Relaxed structures: NbPd2Al

In NbPd2Al, every Pd atom was replaced by Co, Ni or Cu. Each began in the structure of NbPd2Al, and the atoms and the lattice relaxed within its symmetry.

NbPd2Al (P4/mmm), relaxed in PBEsol (GPAW):
{"group": "P4/mmm", "cell": {"a": 2.853, "c": 7.306}, "sites": [["Al", "1d", 0.5, 0.5, 0.5], ["Nb", "1c", 0.5, 0.5, 0], ["Pd", "2g", 0, 0, 0.278]]}

NbPd2Al (P4/mmm), relaxed in AM05 (Quantum ESPRESSO):
{"group": "P4/mmm", "cell": {"a": 2.851, "c": 7.286}, "sites": [["Al", "1d", 0.5, 0.5, 0.5], ["Nb", "1c", 0.5, 0.5, 0], ["Pd", "2g", 0, 0, 0.2786]]}

NbPd2Al (P4/mmm), relaxed in OFR2 (VASP):
{"group": "P4/mmm", "cell": {"a": 2.848, "c": 7.331}, "sites": [["Al", "1d", 0.5, 0.5, 0.5], ["Nb", "1c", 0.5, 0.5, 0], ["Pd", "2g", 0, 0, 0.2797]]}

NbPd2Al (P4/mmm), relaxed in rSCAN (VASP):
{"group": "P4/mmm", "cell": {"a": 2.865, "c": 7.346}, "sites": [["Al", "1d", 0.5, 0.5, 0.5], ["Nb", "1c", 0.5, 0.5, 0], ["Pd", "2g", 0, 0, 0.2815]]}

NbPd2Al (P4/mmm), relaxed in HSE06 (VASP):
{"group": "P4/mmm", "cell": {"a": 2.864, "c": 7.313}, "sites": [["Al", "1d", 0.5, 0.5, 0.5], ["Nb", "1c", 0.5, 0.5, 0], ["Pd", "2g", 0, 0, 0.2814]]}

NbCo2Al (P4/mmm), relaxed in r2SCAN (VASP):
{"group": "P4/mmm", "cell": {"a": 2.774, "c": 6.529}, "sites": [["Al", "1d", 0.5, 0.5, 0.5], ["Co", "2g", 0, 0, 0.2763], ["Nb", "1c", 0.5, 0.5, 0]]}

NbCo2Al (P4/mmm), relaxed in AM05 (Quantum ESPRESSO):
{"group": "P4/mmm", "cell": {"a": 2.761, "c": 6.495}, "sites": [["Al", "1d", 0.5, 0.5, 0.5], ["Co", "2g", 0, 0, 0.2739], ["Nb", "1c", 0.5, 0.5, 0]]}

NbCo2Al (P4/mmm), relaxed in OFR2 (VASP):
{"group": "P4/mmm", "cell": {"a": 2.764, "c": 6.509}, "sites": [["Al", "1d", 0.5, 0.5, 0.5], ["Co", "2g", 0, 0, 0.2749], ["Nb", "1c", 0.5, 0.5, 0]]}

NbCo2Al (P4/mmm), relaxed in rSCAN (VASP):
{"group": "P4/mmm", "cell": {"a": 2.77, "c": 6.526}, "sites": [["Al", "1d", 0.5, 0.5, 0.5], ["Co", "2g", 0, 0, 0.2763], ["Nb", "1c", 0.5, 0.5, 0]]}

NbNi2Al (P4/mmm), relaxed in r2SCAN (VASP):
{"group": "P4/mmm", "cell": {"a": 2.783, "c": 6.636}, "sites": [["Al", "1d", 0.5, 0.5, 0.5], ["Nb", "1c", 0.5, 0.5, 0], ["Ni", "2g", 0, 0, 0.2809]]}

NbNi2Al (P4/mmm), relaxed in PBEsol (GPAW):
{"group": "P4/mmm", "cell": {"a": 2.774, "c": 6.624}, "sites": [["Al", "1d", 0.5, 0.5, 0.5], ["Nb", "1c", 0.5, 0.5, 0], ["Ni", "2g", 0, 0, 0.2777]]}

NbNi2Al (P4/mmm), relaxed in AM05 (Quantum ESPRESSO):
{"group": "P4/mmm", "cell": {"a": 2.769, "c": 6.615}, "sites": [["Al", "1d", 0.5, 0.5, 0.5], ["Nb", "1c", 0.5, 0.5, 0], ["Ni", "2g", 0, 0, 0.2783]]}

NbNi2Al (P4/mmm), relaxed in OFR2 (VASP):
{"group": "P4/mmm", "cell": {"a": 2.773, "c": 6.623}, "sites": [["Al", "1d", 0.5, 0.5, 0.5], ["Nb", "1c", 0.5, 0.5, 0], ["Ni", "2g", 0, 0, 0.2795]]}

NbNi2Al (P4/mmm), relaxed in rSCAN (VASP):
{"group": "P4/mmm", "cell": {"a": 2.778, "c": 6.64}, "sites": [["Al", "1d", 0.5, 0.5, 0.5], ["Nb", "1c", 0.5, 0.5, 0], ["Ni", "2g", 0, 0, 0.2808]]}

NbCu2Al (P4/mmm), relaxed in AM05 (Quantum ESPRESSO):
{"group": "P4/mmm", "cell": {"a": 2.817, "c": 6.827}, "sites": [["Al", "1d", 0.5, 0.5, 0.5], ["Cu", "2g", 0, 0, 0.2764], ["Nb", "1c", 0.5, 0.5, 0]]}

NbCu2Al (P4/mmm), relaxed in OFR2 (VASP):
{"group": "P4/mmm", "cell": {"a": 2.821, "c": 6.859}, "sites": [["Al", "1d", 0.5, 0.5, 0.5], ["Cu", "2g", 0, 0, 0.2771], ["Nb", "1c", 0.5, 0.5, 0]]}

NbCu2Al (P4/mmm), relaxed in rSCAN (VASP):
{"group": "P4/mmm", "cell": {"a": 2.831, "c": 6.88}, "sites": [["Al", "1d", 0.5, 0.5, 0.5], ["Cu", "2g", 0, 0, 0.2786], ["Nb", "1c", 0.5, 0.5, 0]]}

NbCu2Al (P4/mmm), relaxed in HSE06 (VASP):
{"group": "P4/mmm", "cell": {"a": 2.838, "c": 6.923}, "sites": [["Al", "1d", 0.5, 0.5, 0.5], ["Cu", "2g", 0, 0, 0.2769], ["Nb", "1c", 0.5, 0.5, 0]]}

NbNi2Al (P4/mmm), held on the lattice of NbPd2Al, relaxed in r2SCAN (VASP):
{"group": "P4/mmm", "cell": {"a": 2.867, "c": 7.341}, "sites": [["Al", "1d", 0.5, 0.5, 0.5], ["Nb", "1c", 0.5, 0.5, 0], ["Ni", "2g", 0, 0, 0.2764]]}

NbNi2Al (P4/mmm), held on the lattice of NbPd2Al, relaxed in PBEsol (GPAW):
{"group": "P4/mmm", "cell": {"a": 2.853, "c": 7.306}, "sites": [["Al", "1d", 0.5, 0.5, 0.5], ["Nb", "1c", 0.5, 0.5, 0], ["Ni", "2g", 0, 0, 0.2709]]}

NbNi2Al (P4/mmm), held on the lattice of NbPd2Al, relaxed in AM05 (Quantum ESPRESSO):
{"group": "P4/mmm", "cell": {"a": 2.851, "c": 7.287}, "sites": [["Al", "1d", 0.5, 0.5, 0.5], ["Nb", "1c", 0.5, 0.5, 0], ["Ni", "2g", 0, 0, 0.2716]]}

NbNi2Al (P4/mmm), held on the lattice of NbPd2Al, relaxed in OFR2 (VASP):
{"group": "P4/mmm", "cell": {"a": 2.848, "c": 7.332}, "sites": [["Al", "1d", 0.5, 0.5, 0.5], ["Nb", "1c", 0.5, 0.5, 0], ["Ni", "2g", 0, 0, 0.2736]]}

NbNi2Al (P4/mmm), held on the lattice of NbPd2Al, relaxed in rSCAN (VASP):
{"group": "P4/mmm", "cell": {"a": 2.865, "c": 7.346}, "sites": [["Al", "1d", 0.5, 0.5, 0.5], ["Nb", "1c", 0.5, 0.5, 0], ["Ni", "2g", 0, 0, 0.2768]]}
